Crystal record: Rb2MgZnAu2Te4 (C222)

Rb2MgZnAu2Te4 was derived from RbMgAuTe2 (Cmme) by replacing 50% of the Mg by Zn in an ordered pattern.

Structure relaxed by HSE06 in the program VASP. Also run on that structure: mBJ (VASP). Relaxed separately: r2SCAN (VASP) and the machine-learned potential MACE-MPA-0.

Computing times, on virtual CPUs of a shared Intel Xeon server
Method | k-points | One run
HSE06 (VASP) | 3×3×3 | 8.4 min on 16 CPUs
r2SCAN (VASP) | 4×4×4 | 2.8 min on 6 CPUs
mBJ (VASP) | 4×4×4 | 7.7 min on 2 CPUs
OFR2 (VASP) | 4×4×4 | 43 min on 2 CPUs
B3PW91 (VASP) | 2×2×2 | 3.2 min on 4 CPUs
MACE-MPA-0 | n/a | under 1 s on 1 CPU
One run is the wall time to compute the 10-atom cell from scratch, at fixed geometry with those k-points, plus any analysis of its bands, orbitals and charges, which differs between methods. Semilocal runs correct the energies, forces and stresses of HSE06 (VASP) for a coarse k-mesh, and a single run's time leaves them out.

Spin-orbit coupling is left out of the properties listed below, though the crystal holds Te. The HSE06 k-mesh is coarse, which can put its gap about 0.05 eV off.

data_Rb2MgZnAu2Te4
_symmetry_space_group_name_H-M 'C222'
_symmetry_Int_Tables_number 21
_cell_length_a 6.707
_cell_length_b 14.936
_cell_length_c 6.926
_cell_angle_alpha 90
_cell_angle_beta 90
_cell_angle_gamma 90
loop_
_atom_site_label
_atom_site_fract_x
_atom_site_fract_y
_atom_site_fract_z
Zn1 0 0 0
Mg1 0 0.5 0
Rb1 0.25 0.25 0.7315
Te1 0.2377 0.1097 0.2109
Au1 0.2642 0 0.5

Mg has 4 Te at 2.81 Å; Zn has 4 Te at 2.71 Å.

At 0 K, MACE-MPA-0 finds a vibration that is very soft or unstable.

Band gap (eV): HSE06 gives 2.57, r2SCAN gives 2.17, mBJ gives 2.55
Formation energy (eV/atom): HSE06 gives −0.770, r2SCAN gives −0.780, MACE-MPA-0 gives −0.687
Volume per atom (Å³): HSE06 gives 34.69, r2SCAN gives 34.00, MACE-MPA-0 gives 35.49
Bulk modulus (GPa): MACE-MPA-0 gives 16
Harmonic-mean electron mass (m_e): HSE06 gives 0.255, r2SCAN gives 0.267, mBJ gives 0.381
Harmonic-mean hole mass (m_e): HSE06 gives 0.60, r2SCAN gives 0.64, mBJ gives 0.79

In HSE06 the gap is indirect.